Computed properties of Ag3Au2Sn (C2)

This crystal was modelled from Au5Sn (R32) by replacing 60% of the Au by Ag in an ordered pattern.

Our DFT code relaxed the cell in r2SCAN, with our DFT code's soft PAW datasets, plane waves to 500 eV, Gaussian smearing of 0.1 eV. A copy was also relaxed with the hybrid HSE06 (our DFT code), PBEsol (our DFT code) and the machine-learned potential MACE-MPA-0.

Computing times, on virtual CPUs of a shared AMD EPYC server
Method | k-points | One run
r2SCAN (our DFT code) | 8×8×8 | 2.5 min on 1 CPU
r2SCAN (VASP) | 8×8×8 | not given
PBEsol (our DFT code) | 8×8×8 | 1.7 min on 1 CPU
r2SCAN-L (VASP) | 8×8×8 | not given
r2SCAN+SOC (our DFT code) | 8×8×8 | 2.6 min on 2 CPUs
HSE06 (our DFT code) | 7×7×7 | 76 s on 6 CPUs
MACE-MPA-0 | n/a | under 1 s on 1 CPU
One run is the wall time to compute the 6-atom cell from scratch, at fixed geometry with those k-points, plus any analysis of its bands, orbitals and charges, which differs between methods.

HSE06 tends to make a metal's bands too wide and its moments too large, so a GGA is often nearer to measurement. The density of states is a broadened average over interpolated bands, and can be 20% or more from the value at the Fermi level itself.

The crystal is monoclinic (C2). Its primitive cell in extended XYZ format, in Å:
6
Lattice="2.5249 1.5318 4.8104 -2.569 1.4832 4.8489 -0.0641 -2.9526 4.8104" pbc="T T T"
Sn -0.035 0.064 7.235
Ag 0.002 0.033 2.439
Ag -0.081 0.081 12.031
Ag 0.769 -1.51 4.81
Au 0.831 1.492 4.839
Au 0.768 1.529 9.63

Formation energy (eV/atom): r2SCAN gives −0.036, HSE06 gives −0.055, PBEsol gives −0.077, MACE-MPA-0 gives −0.054
Volume per atom (Å³): r2SCAN gives 18.26, HSE06 gives 18.43, PBEsol gives 17.65, MACE-MPA-0 gives 18.93
Bulk modulus (GPa): HSE06 gives 99, MACE-MPA-0 gives 80
Density of states within 0.4 eV of E_F (states/eV per atom): r2SCAN gives 0.26, HSE06 gives 0.23, PBEsol gives 0.26

It has no band gap in r2SCAN. It has none in HSE06 either.

At 0 K, r2SCAN finds no imaginary vibration at the zone centre. Its r2SCAN energy of mixing from Au5Sn and Ag5Sn in the R32 structure is −40 meV/atom.